Relaxed structures: ZrS

In ZrS, every Zr atom was replaced by Ti, Fe or Mo. Each began in the structure of ZrS, and the atoms and the lattice relaxed within its symmetry.

ZrS (P4/nmm), relaxed in PBE (VASP):
{"group": "P4/nmm", "origin": 2, "cell": {"a": 3.607, "c": 5.536}, "sites": [["S", "2c", 0.25, 0.25, 0.2959], ["Zr", "2c", 0.25, 0.25, 0.8126]]}

TiS (P4/nmm), relaxed in PBE (VASP) (doubtful):
{"group": "P4/nmm", "origin": 2, "cell": {"a": 3.308, "c": 6.128}, "sites": [["S", "2c", 0.25, 0.25, 0.2703], ["Ti", "2c", 0.25, 0.25, 0.8583]]}

TiS (P4/nmm), relaxed in r2SCAN (VASP):
{"group": "P4/nmm", "origin": 2, "cell": {"a": 3.321, "c": 5.885}, "sites": [["S", "2c", 0.25, 0.25, 0.2771], ["Ti", "2c", 0.25, 0.25, 0.8498]]}

FeS (P4/nmm), spin-polarized, not the ground state, unstable to distortion according to a learned potential, relaxed in PBE (VASP):
{"group": "P4/nmm", "origin": 2, "cell": {"a": 3.119, "c": 6.357}, "sites": [["Fe", "2c", 0.25, 0.25, 0.8912], ["S", "2c", 0.25, 0.25, 0.2349]]}

FeS (P4/nmm), spin-polarized, not the ground state, unstable to distortion according to a learned potential, relaxed in PBEsol (GPAW) (doubtful: it relaxed to a cell whose proportions differ from the given one's by over 8%):
{"group": "P4/nmm", "origin": 2, "cell": {"a": 3.081, "c": 5.609}, "sites": [["Fe", "2c", 0.25, 0.25, 0.8722], ["S", "2c", 0.25, 0.25, 0.2615]]}

FeS (P4/nmm), spin-polarized, not the ground state, unstable to distortion according to a learned potential, relaxed in r2SCAN (VASP) (doubtful):
{"group": "P4/nmm", "origin": 2, "cell": {"a": 3.326, "c": 6.059}, "sites": [["Fe", "2c", 0.25, 0.25, 0.8568], ["S", "2c", 0.25, 0.25, 0.255]]}

FeS (P4/nmm), spin-polarized, not the ground state, unstable to distortion according to a learned potential, relaxed in optB88-vdW (SIESTA) (doubtful: it relaxed to a cell whose proportions differ from the given one's by over 8%):
{"group": "P4/nmm", "origin": 2, "cell": {"a": 3.143, "c": 5.779}, "sites": [["Fe", "2c", 0.25, 0.25, 0.8786], ["S", "2c", 0.25, 0.25, 0.2597]]}

TiS (P4/nmm), held on the lattice of ZrS, relaxed in PBE (VASP):
{"group": "P4/nmm", "origin": 2, "cell": {"a": 3.607, "c": 5.536}, "sites": [["S", "2c", 0.25, 0.25, 0.2677], ["Ti", "2c", 0.25, 0.25, 0.8238]]}

TiS (P4/nmm), held on the lattice of ZrS, relaxed in PBEsol (GPAW):
{"group": "P4/nmm", "origin": 2, "cell": {"a": 3.576, "c": 5.386}, "sites": [["S", "2c", 0.25, 0.25, 0.2728], ["Ti", "2c", 0.25, 0.25, 0.8172]]}

TiS (P4/nmm), held on the lattice of ZrS, relaxed in r2SCAN (VASP):
{"group": "P4/nmm", "origin": 2, "cell": {"a": 3.601, "c": 5.554}, "sites": [["S", "2c", 0.25, 0.25, 0.2671], ["Ti", "2c", 0.25, 0.25, 0.8249]]}
